Orthorhombic KEuPd5Cu5 from first principles

The starting structure is that of SrPd5 (P6/mmm), with half of the Pd replaced by Cu and Sr replaced by equal parts of K and Eu in one ordered arrangement.

How was it computed?
Structure relaxed by PBEsol in our DFT code. Also run on that structure: RPBE+U (VASP; U = 6 eV on Eu f). Relaxed separately: the machine-learned potential PET-OMat-S.

Computing times, on virtual CPUs of a shared Intel Xeon (Granite Rapids) server
Method | k-points | One run
PBEsol (our DFT code) | 6×6×4 | 1.8 min on 16 CPUs
PET-OMat-S | n/a | under 1 s on 1 CPU
One run is the wall time to compute the 12-atom cell from scratch, at fixed geometry with those k-points, plus any analysis of its bands, orbitals and charges, which differs between methods.

PBEsol: Without U the 4f levels lie too near the Fermi level. RPBE+U: An open 4f shell can settle in one of several states. Bulk KEuPd5Cu5 was computed with parallel spins. At its relaxed geometry under PBEsol, one antiparallel start ends within 15 meV per magnetic atom, so the true order is left open.

Where are the atoms?
Orthorhombic, Cmm2 (No. 35), with a = 5.417 Å, b = 9.053 Å, c = 8.085 Å
K 2a (0, 0, 0.999)
Cu 4e (0, 0.333, 0.997), 2b (0, 1/2, 0.753), 4e (0, 0.345, 0.504)
Pd 4c (1/4, 1/4, 0.746), 2b (0, 1/2, 0.248), 4c (1/4, 1/4, 0.256)
Eu 2a (0, 0, 0.493)

What does the calculation predict?
Method | Formation energy (eV/atom) | Spin moment per atom (μB) | Volume per atom (Å³) | Bulk modulus (GPa)
PBEsol | −0.162 | 0.55 | 16.52 | n/a
RPBE+U | n/a | 0.58 | n/a | n/a
PET-OMat-S | −0.209 | n/a | 17.45 | 92

It has no band gap in PBEsol, and the states at the Fermi level are mainly Eu f and Pd d. r2SCAN in our DFT code has no result, as its electronic state failed the program's own checks.

What is known of its stability?
At 0 K, PET-OMat-S finds a vibration that is very soft or unstable.